Crystal record: HgTiPt2 (Fm-3m)

This crystal was modelled from LiTiPt2 (Fm-3m) by replacing Li by Hg.

VASP relaxed the cell in PBE, with PBE PAW potentials (Ti_sv, Pt, Hg), a 520 eV cutoff, Gaussian smearing of 0.1 eV. A copy was also relaxed with the machine-learned potential MACE-MPA-0, r2SCAN (our DFT code) and PBEsol (our DFT code).

Computing times, on virtual CPUs of a shared Intel Xeon (Granite Rapids) server
Method | k-points | One run
PBE (VASP) | 10×10×10 | not given
PBEsol (our DFT code) | 10×10×10 | 5.9 s on 1 CPU
r2SCAN (our DFT code) | 10×10×10 | 10 s on 1 CPU
MACE-MPA-0 | n/a | under 1 s on 1 CPU
One run is the wall time to compute the 4-atom cell from scratch, at fixed geometry with those k-points, plus any analysis of its bands, orbitals and charges, which differs between methods.

A machine-learned potential finds that this structure, once disturbed, distorts and gains at least 107 meV per atom. The density of states is a broadened average over interpolated bands, and can be 20% or more from the value at the Fermi level itself. The Fermi velocity is from interpolated bands, which at times puts it 10 to 20% too low.

The crystal is cubic (Fm-3m). Its primitive cell in JSON:
{"lattice_angstrom": [[0.0, 3.2407, 3.2407], [3.2407, 0.0, 3.2407], [3.2407, 3.2407, 0.0]], "species": ["Hg", "Ti", "Pt", "Pt"], "fractional": [[0.5, 0.5, 0.5], [0.0, 0.0, 0.0], [0.25, 0.25, 0.25], [0.75, 0.75, 0.75]]}

Property | PBE | MACE-MPA-0 | r2SCAN | PBEsol
Formation energy (eV/atom) | −0.405 | −0.410 | −0.491 | −0.471
Volume per atom (Å³) | 17.02 | 17.24 | 16.58 | 16.26
Density of states at E_F (states/eV per atom) | 0.71 | n/a | 0.61 | 0.68
Highest phonon at Γ (cm⁻¹) | 149 | 135 | 161 | 162
Mean Fermi velocity (10⁵ m/s) | 4.5 | n/a | 5.2 | 4.6

It has no band gap in PBE, and the states at the Fermi level are mainly Ti d and Pt d. Local-orbital PBEsol in the program SIESTA disagrees on the formation energy, giving −0.685 eV/atom.

At 0 K, PBE finds no imaginary vibration at the zone centre, though PBEsol finds it unstable against strain.